Relaxed structures: W6Ag

The outermost plane of W on both faces of a (110) film of W6Ag was replaced by Ta or Re. The film has 14 atoms in its cell. They relaxed, at the in-plane lattice that an earlier step gave it.

A (110) film of W6Ag, about 8 Å thick ({521} on the underlying cubic axes), relaxed in PBEsol (our DFT code):
14
Lattice="5.2696 0.0001 0 -0.4756 5.2014 0 0 0 20.4624" pbc="T T F"
W 1.717 0.77 6.705
W 4.352 1.55 7.173
W 2.129 2.988 7.681
Ag 4.779 4.146 7.874
W 2.888 0.229 8.855
W 0.473 1.451 9.313
W 3.382 2.666 9.912
W 0.937 3.883 10.55
W 3.845 5.098 11.149
W 1.906 1.118 11.607
Ag 4.809 2.403 12.589
W 2.189 3.561 12.781
W -0.034 4.999 13.289
W 3.077 0.578 13.758

A (110) film of W6Ag, about 8 Å thick ({521} on the underlying cubic axes), relaxed in r2SCAN (VASP):
14
Lattice="5.2696 0.0001 0 -0.4756 5.2014 0 0 0 20.4624" pbc="T T F"
W 1.751 0.753 6.643
W 4.372 1.548 7.136
W 2.141 2.972 7.643
Ag 4.806 4.145 7.861
W 2.887 0.23 8.831
W 0.472 1.45 9.307
W 3.375 2.666 9.898
W 0.943 3.883 10.564
W 3.847 5.099 11.155
W 1.907 1.118 11.632
Ag 4.782 2.404 12.601
W 2.177 3.577 12.82
W -0.054 5.001 13.327
W 3.043 0.594 13.819

A (110) film of W6Ag, about 8 Å thick ({521} on the underlying cubic axes), with Ta for the outermost W, relaxed in PBEsol (our DFT code):
14
Lattice="5.2696 0.0001 0 -0.4756 5.2014 0 0 0 20.0524" pbc="T T F"
Ta 1.719 0.725 6.391
W 4.358 1.641 7.01
W 2.107 2.994 7.498
Ag 4.767 4.212 7.677
W 2.891 0.223 8.629
W 0.486 1.46 9.132
W 3.383 2.653 9.711
W 0.935 3.896 10.341
W 3.833 5.089 10.92
W 1.903 1.125 11.424
Ag 4.82 2.337 12.376
W 2.211 3.555 12.555
W -0.04 4.908 13.042
Ta 3.075 0.622 13.662

A (110) film of W6Ag, about 8 Å thick ({521} on the underlying cubic axes), with Ta for the outermost W, relaxed in r2SCAN (VASP):
14
Lattice="5.2696 0.0001 0 -0.4756 5.2014 0 0 0 20.0524" pbc="T T F"
Ta 1.754 0.715 6.326
W 4.377 1.64 6.973
W 2.12 2.982 7.459
Ag 4.798 4.216 7.667
W 2.893 0.223 8.606
W 0.487 1.462 9.127
W 3.379 2.651 9.695
W 0.94 3.898 10.358
W 3.831 5.087 10.925
W 1.901 1.125 11.446
Ag 4.79 2.333 12.385
W 2.199 3.567 12.594
W -0.059 4.909 13.079
Ta 3.04 0.633 13.727

A (110) film of W6Ag, about 8 Å thick ({521} on the underlying cubic axes), with Re for the outermost W, relaxed in PBEsol (our DFT code):
14
Lattice="5.2696 0.0001 0 -0.4756 5.2014 0 0 0 20.0524" pbc="T T F"
Re 1.633 0.797 6.595
W 4.322 1.497 6.939
W 2.137 3.002 7.464
Ag 4.775 4.099 7.679
W 2.898 0.227 8.667
W 0.455 1.459 9.108
W 3.371 2.672 9.717
W 0.947 3.877 10.335
W 3.863 5.09 10.944
W 1.896 1.12 11.385
Ag 4.813 2.45 12.373
W 2.181 3.547 12.588
W -0.003 5.052 13.113
Re 3.161 0.55 13.457

A (110) film of W6Ag, about 8 Å thick ({521} on the underlying cubic axes), with Re for the outermost W, relaxed in r2SCAN (VASP):
14
Lattice="5.2696 0.0001 0 -0.4756 5.2014 0 0 0 20.0524" pbc="T T F"
Re 1.657 0.784 6.539
W 4.347 1.489 6.899
W 2.157 2.985 7.427
Ag 4.803 4.093 7.669
W 2.894 0.228 8.64
W 0.454 1.456 9.102
W 3.364 2.671 9.707
W 0.954 3.878 10.346
W 3.865 5.093 10.951
W 1.9 1.119 11.412
Ag 4.785 2.456 12.383
W 2.161 3.564 12.626
W -0.028 5.06 13.153
Re 3.137 0.563 13.514
